Relaxed structures: W4Ir2PtAg

Biaxial strain was applied to W4Ir2PtAg in the (001) plane. Positive strain is tensile. Indices refer to the conventional cell of the ordered crystal (Pmm2). The atoms and the rest of the lattice relaxed, so that the only stress is the imposed one.

W4Ir2PtAg (Pmm2), -1% biaxial strain in the (001) plane, relaxed in r2SCAN (VASP):
{"group": "Pmm2", "cell": {"a": 2.736, "b": 4.443, "c": 9.924}, "sites": [["Ag", "1c", 0.5, 0, 0.6709], ["Ir", "1c", 0.5, 0, 0.1639], ["Ir", "1d", 0.5, 0.5, 0.835], ["Pt", "1d", 0.5, 0.5, 0.3313], ["W", "1a", 0, 0, 0.4141], ["W", "1a", 0, 0, 0.9224], ["W", "1b", 0, 0.5, 0.0822], ["W", "1b", 0, 0.5, 0.5801]]}

W4Ir2PtAg (Pmm2), -1% biaxial strain in the (001) plane, relaxed in PBEsol (GPAW):
{"group": "Pmm2", "cell": {"a": 2.721, "b": 4.422, "c": 9.844}, "sites": [["Ag", "1c", 0.5, 0, 0.6704], ["Ir", "1c", 0.5, 0, 0.1642], ["Ir", "1d", 0.5, 0.5, 0.8349], ["Pt", "1d", 0.5, 0.5, 0.3317], ["W", "1a", 0, 0, 0.4137], ["W", "1a", 0, 0, 0.9215], ["W", "1b", 0, 0.5, 0.0824], ["W", "1b", 0, 0.5, 0.5812]]}

W4Ir2PtAg (Pmm2), -0.5% biaxial strain in the (001) plane, relaxed in r2SCAN (VASP):
{"group": "Pmm2", "cell": {"a": 2.749, "b": 4.466, "c": 9.886}, "sites": [["Ag", "1c", 0.5, 0, 0.6705], ["Ir", "1c", 0.5, 0, 0.164], ["Ir", "1d", 0.5, 0.5, 0.835], ["Pt", "1d", 0.5, 0.5, 0.3316], ["W", "1a", 0, 0, 0.4139], ["W", "1a", 0, 0, 0.9221], ["W", "1b", 0, 0.5, 0.0823], ["W", "1b", 0, 0.5, 0.5805]]}

W4Ir2PtAg (Pmm2), -0.5% biaxial strain in the (001) plane, relaxed in PBEsol (GPAW):
{"group": "Pmm2", "cell": {"a": 2.735, "b": 4.444, "c": 9.808}, "sites": [["Ag", "1c", 0.5, 0, 0.6699], ["Ir", "1c", 0.5, 0, 0.1642], ["Ir", "1d", 0.5, 0.5, 0.835], ["Pt", "1d", 0.5, 0.5, 0.332], ["W", "1a", 0, 0, 0.4135], ["W", "1a", 0, 0, 0.9213], ["W", "1b", 0, 0.5, 0.0826], ["W", "1b", 0, 0.5, 0.5816]]}

W4Ir2PtAg (Pmm2), +0.5% biaxial strain in the (001) plane, relaxed in r2SCAN (VASP):
{"group": "Pmm2", "cell": {"a": 2.777, "b": 4.511, "c": 9.814}, "sites": [["Ag", "1c", 0.5, 0, 0.6697], ["Ir", "1c", 0.5, 0, 0.1641], ["Ir", "1d", 0.5, 0.5, 0.8348], ["Pt", "1d", 0.5, 0.5, 0.3322], ["W", "1a", 0, 0, 0.4134], ["W", "1a", 0, 0, 0.9217], ["W", "1b", 0, 0.5, 0.0826], ["W", "1b", 0, 0.5, 0.5814]]}

W4Ir2PtAg (Pmm2), +0.5% biaxial strain in the (001) plane, relaxed in PBEsol (GPAW):
{"group": "Pmm2", "cell": {"a": 2.763, "b": 4.489, "c": 9.739}, "sites": [["Ag", "1c", 0.5, 0, 0.6691], ["Ir", "1c", 0.5, 0, 0.1642], ["Ir", "1d", 0.5, 0.5, 0.8349], ["Pt", "1d", 0.5, 0.5, 0.3326], ["W", "1a", 0, 0, 0.4131], ["W", "1a", 0, 0, 0.9208], ["W", "1b", 0, 0.5, 0.0829], ["W", "1b", 0, 0.5, 0.5824]]}

W4Ir2PtAg (Pmm2), +1% biaxial strain in the (001) plane, relaxed in r2SCAN (VASP):
{"group": "Pmm2", "cell": {"a": 2.791, "b": 4.533, "c": 9.78}, "sites": [["Ag", "1c", 0.5, 0, 0.6693], ["Ir", "1c", 0.5, 0, 0.1642], ["Ir", "1d", 0.5, 0.5, 0.8348], ["Pt", "1d", 0.5, 0.5, 0.3325], ["W", "1a", 0, 0, 0.4132], ["W", "1a", 0, 0, 0.9215], ["W", "1b", 0, 0.5, 0.0827], ["W", "1b", 0, 0.5, 0.5818]]}

W4Ir2PtAg (Pmm2), +1% biaxial strain in the (001) plane, relaxed in PBEsol (GPAW):
{"group": "Pmm2", "cell": {"a": 2.776, "b": 4.511, "c": 9.707}, "sites": [["Ag", "1c", 0.5, 0, 0.6687], ["Ir", "1c", 0.5, 0, 0.1642], ["Ir", "1d", 0.5, 0.5, 0.8349], ["Pt", "1d", 0.5, 0.5, 0.3328], ["W", "1a", 0, 0, 0.4128], ["W", "1a", 0, 0, 0.9207], ["W", "1b", 0, 0.5, 0.083], ["W", "1b", 0, 0.5, 0.5828]]}

W4Ir2PtAg (Pmm2), +1% biaxial strain in the (001) plane, other dimensions held, relaxed in r2SCAN (VASP):
{"group": "Pmm2", "cell": {"a": 2.791, "b": 4.533, "c": 9.85}, "sites": [["Ag", "1c", 0.5, 0, 0.6697], ["Ir", "1c", 0.5, 0, 0.1639], ["Ir", "1d", 0.5, 0.5, 0.8351], ["Pt", "1d", 0.5, 0.5, 0.3322], ["W", "1a", 0, 0, 0.4133], ["W", "1a", 0, 0, 0.922], ["W", "1b", 0, 0.5, 0.0826], ["W", "1b", 0, 0.5, 0.5812]]}

W4Ir2PtAg (Pmm2), +1% biaxial strain in the (001) plane, other dimensions held, relaxed in PBEsol (GPAW):
{"group": "Pmm2", "cell": {"a": 2.776, "b": 4.511, "c": 9.773}, "sites": [["Ag", "1c", 0.5, 0, 0.6691], ["Ir", "1c", 0.5, 0, 0.1641], ["Ir", "1d", 0.5, 0.5, 0.8352], ["Pt", "1d", 0.5, 0.5, 0.3326], ["W", "1a", 0, 0, 0.4128], ["W", "1a", 0, 0, 0.9211], ["W", "1b", 0, 0.5, 0.0829], ["W", "1b", 0, 0.5, 0.5823]]}
